Relaxed structures: TiAu6Ag

In TiAu6Ag, every Ti atom was replaced by Nb or Ta. Each began in the structure of TiAu6Ag, and the atoms and the lattice relaxed within its symmetry.

TiAu6Ag (C2/m), relaxed in PBEsol (VASP):
{"group": "C2/m", "cell": {"a": 9.046, "b": 4.04, "c": 8.196, "beta": 117.01}, "sites": [["Ag", "2c", 0, 0, 0.5], ["Au", "4i", 0.0033, 0.5, 0.2452], ["Au", "4i", 0.2479, 0.5, 0.1196], ["Au", "4i", 0.248, 0, 0.3702], ["Ti", "2a", 0, 0, 0]]}

TiAu6Ag (C2/m), relaxed in optPBE-vdW (VASP):
{"group": "C2/m", "cell": {"a": 9.217, "b": 4.144, "c": 8.418, "beta": 117.25}, "sites": [["Ag", "2c", 0, 0, 0.5], ["Au", "4i", 0.0038, 0.5, 0.2441], ["Au", "4i", 0.2471, 0, 0.3689], ["Au", "4i", 0.2482, 0.5, 0.1191], ["Ti", "2a", 0, 0, 0]]}

NbAu6Ag (C2/m), relaxed in PBEsol (VASP):
{"group": "C2/m", "cell": {"a": 9.009, "b": 4.101, "c": 8.25, "beta": 117.41}, "sites": [["Ag", "2c", 0, 0, 0.5], ["Au", "4i", 0.0049, 0.5, 0.2467], ["Au", "4i", 0.2496, 0, 0.879], ["Au", "4i", 0.2497, 0, 0.3717], ["Nb", "2a", 0, 0, 0]]}

NbAu6Ag (C2/m), relaxed in optPBE-vdW (VASP):
{"group": "C2/m", "cell": {"a": 9.164, "b": 4.21, "c": 8.46, "beta": 117.6}, "sites": [["Ag", "2c", 0, 0, 0.5], ["Au", "4i", 0.0054, 0.5, 0.2453], ["Au", "4i", 0.249, 0, 0.3706], ["Au", "4i", 0.2492, 0, 0.8792], ["Nb", "2a", 0, 0, 0]]}

TaAu6Ag (C2/m), relaxed in PBEsol (VASP):
{"group": "C2/m", "cell": {"a": 9.028, "b": 4.089, "c": 8.239, "beta": 117.32}, "sites": [["Ag", "2c", 0, 0, 0.5], ["Au", "4i", 0.0057, 0.5, 0.2463], ["Au", "4i", 0.2493, 0, 0.3702], ["Au", "4i", 0.2498, 0, 0.8799], ["Ta", "2a", 0, 0, 0]]}

TaAu6Ag (C2/m), relaxed in optPBE-vdW (VASP):
{"group": "C2/m", "cell": {"a": 9.193, "b": 4.19, "c": 8.435, "beta": 117.41}, "sites": [["Ag", "2c", 0, 0, 0.5], ["Au", "4i", 0.0064, 0.5, 0.2447], ["Au", "4i", 0.2486, 0, 0.3688], ["Au", "4i", 0.2493, 0, 0.8803], ["Ta", "2a", 0, 0, 0]]}
